Relaxed structures: CaNb2Ir2

In CaNb2Ir2, one Nb atom in 10 was replaced by Sc or Ta. All runs used one cell of 25 atoms, in which the atoms and the lattice relaxed.

CaNb2Ir2 (I4/mmm), relaxed in vdW-DF2 (VASP):
{"group": "I4/mmm", "cell": {"a": 4.55, "c": 10.737}, "sites": [["Ca", "2a", 0, 0, 0], ["Ir", "4e", 0, 0, 0.374], ["Nb", "4d", 0, 0.5, 0.25]]}

Sc substituting for Nb in CaNb2Ir2 (I4/mmm), 1 in 10, relaxed in r2SCAN (our DFT code):
{"group": "I-4", "cell": {"a": 9.966, "c": 10.416}, "sites": [["Ca", "2d", 0, 0.5, 0.75], ["Ca", "8g", 0.1007, 0.2011, 0.2512], ["Ir", "4f", 0, 0.5, 0.1249], ["Ir", "8g", 0.101, 0.2004, 0.6241], ["Ir", "8g", 0.1046, 0.2093, 0.8713], ["Nb", "2b", 0, 0, 0.5], ["Nb", "8g", 0.0985, 0.6998, 0.4996], ["Nb", "8g", 0.099, 0.7024, 0.0007], ["Sc", "2a", 0, 0, 0]]}

Sc substituting for Nb in CaNb2Ir2 (I4/mmm), 1 in 10, relaxed in PBEsol (our DFT code):
{"group": "I-4", "cell": {"a": 9.898, "c": 10.359}, "sites": [["Ca", "2d", 0, 0.5, 0.75], ["Ca", "8g", 0.1007, 0.2011, 0.251], ["Ir", "4f", 0, 0.5, 0.1249], ["Ir", "8g", 0.1011, 0.2003, 0.6241], ["Ir", "8g", 0.1044, 0.209, 0.8716], ["Nb", "2b", 0, 0, 0.5], ["Nb", "8g", 0.0984, 0.6998, 0.4996], ["Nb", "8g", 0.099, 0.7025, 0.0008], ["Sc", "2a", 0, 0, 0]]}

Sc substituting for Nb in CaNb2Ir2 (I4/mmm), 1 in 10, relaxed in vdW-DF2 (VASP):
{"group": "I-4", "cell": {"a": 10.174, "c": 10.778}, "sites": [["Ca", "2d", 0, 0.5, 0.75], ["Ca", "8g", 0.1005, 0.2018, 0.2512], ["Ir", "4f", 0, 0.5, 0.1236], ["Ir", "8g", 0.1012, 0.2001, 0.6229], ["Ir", "8g", 0.104, 0.2081, 0.8726], ["Nb", "2b", 0, 0, 0.5], ["Nb", "8g", 0.0985, 0.6997, 0.4999], ["Nb", "8g", 0.0989, 0.7028, 0.0007], ["Sc", "2a", 0, 0, 0]]}

Sc substituting for Nb in CaNb2Ir2 (I4/mmm), 1 in 10, relaxed in HSE06 (our DFT code):
{"group": "I-4", "cell": {"a": 9.929, "c": 10.397}, "sites": [["Ca", "2d", 0, 0.5, 0.75], ["Ca", "8g", 0.1006, 0.2009, 0.2512], ["Ir", "4f", 0, 0.5, 0.1247], ["Ir", "8g", 0.101, 0.2006, 0.6239], ["Ir", "8g", 0.1048, 0.2099, 0.8712], ["Nb", "2b", 0, 0, 0.5], ["Nb", "8g", 0.0986, 0.6998, 0.4996], ["Nb", "8g", 0.0991, 0.7022, 0.0007], ["Sc", "2a", 0, 0, 0]]}

Ta substituting for Nb in CaNb2Ir2 (I4/mmm), 1 in 10, relaxed in r2SCAN (our DFT code):
{"group": "I-4", "cell": {"a": 9.961, "c": 10.378}, "sites": [["Ca", "2d", 0, 0.5, 0.75], ["Ca", "8g", 0.0998, 0.2001, 0.2502], ["Ir", "4f", 0, 0.5, 0.125], ["Ir", "8g", 0.0997, 0.1995, 0.8745], ["Ir", "8g", 0.1002, 0.2, 0.6247], ["Nb", "2b", 0, 0, 0.5], ["Nb", "8g", 0.0998, 0.6998, 0.5001], ["Nb", "8g", 0.0998, 0.7007, 0.0001], ["Ta", "2a", 0, 0, 0]]}

Ta substituting for Nb in CaNb2Ir2 (I4/mmm), 1 in 10, relaxed in PBEsol (our DFT code):
{"group": "I-4", "cell": {"a": 9.895, "c": 10.323}, "sites": [["Ca", "2d", 0, 0.5, 0.75], ["Ca", "8g", 0.0999, 0.2001, 0.2502], ["Ir", "4f", 0, 0.5, 0.1249], ["Ir", "8g", 0.0998, 0.1998, 0.8745], ["Ir", "8g", 0.1002, 0.2, 0.6246], ["Nb", "2b", 0, 0, 0.5], ["Nb", "8g", 0.0998, 0.6999, 0.5001], ["Nb", "8g", 0.0998, 0.7006, 0.0001], ["Ta", "2a", 0, 0, 0]]}

Ta substituting for Nb in CaNb2Ir2 (I4/mmm), 1 in 10, relaxed in vdW-DF2 (VASP):
{"group": "I-4", "cell": {"a": 10.169, "c": 10.749}, "sites": [["Ca", "2d", 0, 0.5, 0.75], ["Ca", "8g", 0.0998, 0.2002, 0.2502], ["Ir", "4f", 0, 0.5, 0.1238], ["Ir", "8g", 0.0997, 0.1995, 0.8756], ["Ir", "8g", 0.1002, 0.1999, 0.6237], ["Nb", "2b", 0, 0, 0.5], ["Nb", "8g", 0.0997, 0.6999, 0.5001], ["Nb", "8g", 0.0998, 0.7006, 0.0001], ["Ta", "2a", 0, 0, 0]]}

Ta substituting for Nb in CaNb2Ir2 (I4/mmm), 1 in 10, relaxed in HSE06 (our DFT code):
{"group": "I-4", "cell": {"a": 9.924, "c": 10.35}, "sites": [["Ca", "2d", 0, 0.5, 0.75], ["Ca", "8g", 0.0999, 0.2001, 0.2503], ["Ir", "4f", 0, 0.5, 0.1248], ["Ir", "8g", 0.0999, 0.1999, 0.8745], ["Ir", "8g", 0.1002, 0.2, 0.6245], ["Nb", "2b", 0, 0, 0.5], ["Nb", "8g", 0.0997, 0.6999, 0.5001], ["Nb", "8g", 0.0998, 0.7006, 0.0001], ["Ta", "2a", 0, 0, 0]]}
